Crystal record: Nb2TiMo2 (I4/mmm)

This crystal was modelled from Nb2WMo2 (I4/mmm; itself made from Mo by substitution) by replacing W by Ti.

Method
Structure relaxed by r2SCAN in our DFT code. Relaxed separately: PBEsol (our DFT code).

Computing times, on virtual CPUs of a shared AMD EPYC server
Method | k-points | One run
r2SCAN (our DFT code) | 11×11×11 | 85 s on 1 CPU
PBEsol (our DFT code) | 11×11×11 | 52 s on 1 CPU
OFR2 (VASP) | 11×11×11 | not given
LAK (VASP) | 11×11×11 | not given
HSE06 (our DFT code) | 9×9×9 | 49 s on 8 CPUs
HSE03 (our DFT code) | 9×9×9 | 64 s on 8 CPUs
One run is the wall time to compute the 5-atom cell from scratch, at fixed geometry with those k-points, plus any analysis of its bands, orbitals and charges, which differs between methods.

The plasma energy is the unscreened one, from the bands' slopes on the Fermi surface, which was sampled on a fine grid of its own, and not on the k-mesh. It is not the plasmon's energy, which is shifted by transitions between bands. Among metals that have been measured, Drude fits to optical data mostly come within 10% of such values for simple and noble metals. They are up to about 40% lower for transition metals and their compounds, and lower still for strongly correlated ones. The mean over directions is a root mean square. The resistivity is only the part that phonons cause in a perfect, ordered crystal, by the Boltzmann equation with harmonic phonons and no thermal expansion. In tests, half of 74 compounds measured 1.1 to 2 times r2SCAN's value, or 1.2 to 2.1 times PBEsol's, in part from their defects. A quarter measured more, carbides often several times as much, and a few about a third less than was computed. With a mean free path under about 3 nm a real metal's resistivity begins to saturate. That is left out, and may be why PBEsol puts titanium's and vanadium's about 25% high. Vanadium's is 60% high in r2SCAN, which makes its coupling too strong. The mean over directions is the inverse of the mean conductivity, and is near a polycrystal's value.

Structure
Tetragonal, I4/mmm (No. 139), with a = 3.198 Å, c = 16.344 Å
Nb 4e (0, 0, 0.1044)
Mo 4e (0, 0, 0.2975)
Ti 2b (0, 0, 1/2)

Properties
Method | Formation energy (eV/atom) | Volume per atom (Å³) | Resistivity from phonons at 300 K (mean over directions), in μΩ cm | Drude plasma energy (mean over directions), in eV
r2SCAN | −0.026 | 16.72 | 35.8 | 6.03
PBEsol | −0.036 | 16.27 | 26.3 | 6.23

It has no band gap in r2SCAN, and the states at the Fermi level are mainly Nb d, Ti d and Mo d. It has none in HSE06 or HSE03 either.

Stability
At 0 K, r2SCAN finds no imaginary vibration in a supercell of 320 atoms.